Y2Mn2Ga2Si (C2/m)

Y2Mn2Ga2Si was modelled from Y2Mn2Ga2C (C2/m) by replacing C by Si.

The geometry is from r2SCAN (our DFT code, 500 eV cutoff) under symmetry constraints. Single-point runs followed with the hybrid HSE06 (our DFT code). Values from PBEsol (our DFT code) and the machine-learned potential PET-OMat-S follow a separate relaxation.

Computing times, on virtual CPUs of a shared AMD EPYC server
Method | k-points | One run
r2SCAN (our DFT code) | 11×11×6 | 2.4 min on 1 CPU
r2SCAN (GPAW) | 11×11×6 | not given
PBEsol (our DFT code) | 11×11×6 | 76 s on 1 CPU
HSE06 (our DFT code) | 9×9×5 | 1.8 min on 8 CPUs
PET-OMat-S | n/a | under 1 s on 1 CPU
PBEsol+DMFT (w2dynamics) | 10×10×10 | not given
One run is the wall time to compute the 7-atom cell from scratch, at fixed geometry with those k-points, plus any analysis of its bands, orbitals and charges, which differs between methods. DMFT's k-points and times are for primitive cells, which can have fewer atoms, and one run covers its bands and all the iterations of its loop.

The properties listed below are for a state with no moment on Mn. The formation energy's elemental references include antiferromagnetic fcc Mn. HSE06 tends to make a metal's bands too wide and its moments too large, so a GGA is often nearer to measurement. The density of states is a broadened average over interpolated bands, and can be 20% or more from the value at the Fermi level itself.

The crystal is monoclinic (C2/m). Its primitive cell in POSCAR format:
Y2Mn2Ga2Si
1.0
5.3988 -2.0095 -0.0453
5.3988 2.0095 -0.0453
-4.1699 0 5.928
Si Mn Ga Y
1 2 2 2
Direct
0 0 0
0.2264 0.2264 0.065
0.7736 0.7736 0.935
0.1453 0.1453 0.6771
0.8547 0.8547 0.3229
0.4267 0.4267 0.6776
0.5733 0.5733 0.3224

At 0 K, PBEsol finds no imaginary vibration at the zone centre.

Property | r2SCAN | HSE06 | PBEsol | PET-OMat-S
Formation energy (eV/atom) | −0.261 | n/a | −0.385 | −0.368
Volume per atom (Å³) | 18.27 | n/a | 17.84 | 19.04
Bulk modulus (GPa) | n/a | n/a | n/a | 76
Density of states at E_F (states/eV per atom) | 0.62 | 0.41 | 0.67 | n/a
Highest phonon at Γ (cm⁻¹) | n/a | n/a | 484 | 455

It has no band gap in r2SCAN. It has none in HSE06 either. Dynamical mean-field theory (PBEsol+DMFT in w2dynamics; U = 6 eV and J = 0.76 eV on Mn d) describes the paramagnet at 600 K. Such results depend on U and J. The paramagnet is a Fermi liquid. It has a mass enhancement of 1.6 and unscreened d moments of up to 0.7 μB.